Relaxed structures: MgMnBi2S4Cl2

One point defect at a time was put into MgMnBi2S4Cl2: S vacancy (4-fold site); H interstitial. The perfect cell has 30 atoms. Its lattice was held, and the atoms relaxed.

A neutral S vacancy (4-fold site) in MgMnBi2S4Cl2 (C2/m), 30-atom cell, spin-polarized, not the ground state, relaxed in HSE06:
29
Lattice="-6.305 -5.7905 0.0037 -6.305 5.7905 0.0037 0.0183 0 -9.5142" pbc="T T T"
Mg -6.278 -1.952 -9.468
Mg -6.278 1.952 -9.468
Cl -7.873 0 -8.939
Cl -7.777 -3.936 -8.829
Cl -7.777 3.936 -8.829
S -5.331 -2.011 -7.111
S -5.331 2.011 -7.111
Bi -9.909 -1.644 -6.676
Bi -3.627 0 -6.714
Bi -9.909 1.644 -6.676
S -7.982 -3.918 -5.268
S -7.982 3.918 -5.268
S -8.023 0 -5.237
Mn -6.289 -1.993 -4.805
Mn -6.289 1.993 -4.805
Mn -0.023 0 -4.603
S -4.568 -3.942 -4.292
S -4.579 0 -4.303
S -4.568 3.942 -4.292
Bi -2.754 -1.946 -2.96
Bi -2.754 1.946 -2.96
Bi -8.961 0 -2.804
S -7.215 -1.961 -2.411
S -1.043 0 -2.368
S -7.215 1.961 -2.411
Cl -4.74 0 -0.561
Cl -4.712 -3.965 -0.501
Cl -4.712 3.965 -0.501
Mg -0.069 0 -0.117

A neutral S vacancy (4-fold site) in MgMnBi2S4Cl2 (C2/m), 30-atom cell, spin-polarized, not the ground state, relaxed in PBEsol:
29
Lattice="-6.1295 -5.7401 -0.0196 -6.1295 5.7401 -0.0196 -0.0173 0 -9.3023" pbc="T T T"
Mg -6.137 -1.934 -9.295
Mg -6.137 1.934 -9.295
Cl -7.735 0 -8.779
Cl -7.658 -3.901 -8.666
Cl -7.658 3.901 -8.666
S -5.246 -1.991 -6.944
S -5.246 1.991 -6.944
Bi -9.638 -1.64 -6.613
Bi -3.459 0 -6.602
Bi -9.638 1.64 -6.613
S -7.758 -3.889 -5.217
S -7.771 0 -5.174
S -7.758 3.889 -5.217
Mn -6.151 -1.968 -4.712
Mn -6.151 1.968 -4.712
Mn -0.046 0 -4.539
S -4.497 -3.906 -4.18
S -4.504 0 -4.19
S -4.497 3.906 -4.18
Bi -2.757 -1.915 -2.861
Bi -2.757 1.915 -2.861
Bi -8.803 0 -2.746
S -6.987 -1.949 -2.404
S -6.987 1.949 -2.404
S -0.962 0 -2.334
Cl -4.526 0 -0.561
Cl -4.502 -3.918 -0.495
Cl -4.502 3.918 -0.495
Mg -0.037 0 -0.068

A neutral S vacancy (4-fold site) in MgMnBi2S4Cl2 (C2/m), 30-atom cell, spin-polarized, not the ground state, relaxed in r2SCAN:
29
Lattice="-6.2591 -5.7975 -0.0057 -6.2591 5.7975 -0.0057 0.004 0 -9.4681" pbc="T T T"
Mg -6.246 -1.953 -9.439
Mg -6.246 1.953 -9.439
Cl -7.843 0 -8.915
Cl -7.759 -3.941 -8.805
Cl -7.759 3.941 -8.805
S -5.323 -2.006 -7.079
S -5.323 2.006 -7.079
Bi -9.854 -1.651 -6.683
Bi -3.575 0 -6.692
Bi -9.854 1.651 -6.683
S -7.921 -3.927 -5.263
S -7.921 3.927 -5.263
S -7.952 0 -5.237
Mn -6.259 -1.993 -4.788
Mn -6.259 1.993 -4.788
Mn -0.028 0 -4.591
S -4.557 -3.944 -4.264
S -4.565 0 -4.27
S -4.557 3.944 -4.264
Bi -2.761 -1.943 -2.928
Bi -2.761 1.943 -2.928
Bi -8.922 0 -2.794
S -7.147 -1.966 -2.411
S -1.012 0 -2.36
S -7.147 1.966 -2.411
Cl -4.669 0 -0.565
Cl -4.648 -3.967 -0.501
Cl -4.648 3.967 -0.501
Mg -0.061 0 -0.105

A neutral H interstitial in MgMnBi2S4Cl2 (C2/m), 30-atom cell, spin-polarized, not the ground state, relaxed in HSE06:
31
Lattice="-6.305 -5.7905 0.0037 -6.305 5.7905 0.0037 0.0183 0 -9.5142" pbc="T T T"
Mg -6.223 -1.93 -9.432
Cl -7.783 -3.876 -8.881
Cl -7.783 0.015 -8.881
Cl -7.79 3.86 -8.949
S -11.552 -0.019 -7.123
S -5.247 1.95 -7.127
S -5.295 -1.93 -7.012
Bi -3.504 0.002 -6.719
Bi -9.809 1.928 -6.716
Bi -9.723 -1.93 -6.622
S -7.944 3.86 -5.26
S -7.936 -3.831 -5.212
S -7.936 -0.029 -5.212
Mn -12.543 0.006 -4.795
Mn -6.238 1.924 -4.799
Mn -6.065 -1.93 -4.431
S -4.447 -3.915 -4.32
S -4.447 0.055 -4.32
S -4.476 3.86 -4.273
H -5.251 -1.93 -3.043
Bi -2.562 -1.93 -2.857
Bi -9.014 0.024 -2.878
Bi -2.709 1.906 -2.882
S -0.845 0.019 -2.42
S -7.15 1.911 -2.416
S -7.281 -1.93 -2.309
Cl -4.667 -3.838 -0.569
Cl -4.667 -0.023 -0.569
Cl -4.661 3.86 -0.621
Mg -12.528 -0.004 0.003
Mg -6.223 1.935 -0.001

A neutral H interstitial in MgMnBi2S4Cl2 (C2/m), 30-atom cell, spin-polarized, not the ground state, relaxed in PBEsol:
31
Lattice="-6.1295 -5.7401 -0.0196 -6.1295 5.7401 -0.0196 -0.0173 0 -9.3023" pbc="T T T"
Mg -6.081 -1.913 -9.232
Cl -7.68 3.827 -8.799
Cl -7.677 -3.838 -8.739
Cl -7.677 0.011 -8.739
S -11.296 -0.017 -6.986
S -5.166 1.931 -6.966
S -5.21 -1.913 -6.824
Bi -9.405 -1.913 -6.552
Bi -3.345 0.005 -6.62
Bi -9.474 1.909 -6.639
S -7.714 3.827 -5.207
S -7.711 -3.81 -5.148
S -7.711 -0.016 -5.148
Mn -12.216 0.01 -4.734
Mn -6.086 1.903 -4.715
Mn -5.886 -1.913 -4.355
S -4.377 -3.876 -4.213
S -4.377 0.049 -4.213
S -4.41 3.827 -4.168
H -5.096 -1.913 -3.009
Bi -2.575 -1.913 -2.762
Bi -8.854 0.016 -2.794
Bi -2.724 1.898 -2.775
S -0.793 0.025 -2.392
S -6.922 1.888 -2.412
S -7.045 -1.913 -2.314
Cl -4.467 -3.796 -0.567
Cl -4.467 -0.031 -0.567
Cl -4.455 3.827 -0.605
Mg -12.179 -0.002 -0.047
Mg -6.049 1.915 -0.027

A neutral H interstitial in MgMnBi2S4Cl2 (C2/m), 30-atom cell, spin-polarized, not the ground state, relaxed in r2SCAN:
31
Lattice="-6.2591 -5.7975 -0.0057 -6.2591 5.7975 -0.0057 0.004 0 -9.4681" pbc="T T T"
Mg -6.196 -1.933 -9.393
Cl -7.772 -3.882 -8.862
Cl -7.772 0.017 -8.862
Cl -7.776 3.865 -8.93
S -11.497 -0.022 -7.107
S -5.238 1.955 -7.101
S -5.292 -1.933 -6.975
Bi -3.471 0.002 -6.713
Bi -9.73 1.93 -6.718
Bi -9.629 -1.933 -6.618
S -7.885 3.865 -5.258
S -7.878 -3.842 -5.209
S -7.878 -0.023 -5.209
Mn -12.465 0.007 -4.797
Mn -6.206 1.926 -4.792
Mn -5.993 -1.933 -4.383
S -4.443 -3.926 -4.298
S -4.443 0.061 -4.298
S -4.466 3.865 -4.247
H -5.182 -1.933 -3.039
Bi -8.983 0.022 -2.859
Bi -2.724 1.91 -2.853
Bi -2.553 -1.933 -2.818
S -0.819 0.023 -2.412
S -7.078 1.909 -2.418
S -7.225 -1.933 -2.31
Cl -4.608 -3.836 -0.571
Cl -4.608 -0.029 -0.571
Cl -4.595 3.865 -0.617
Mg -12.435 -0.003 -0.017
Mg -6.176 1.936 -0.012
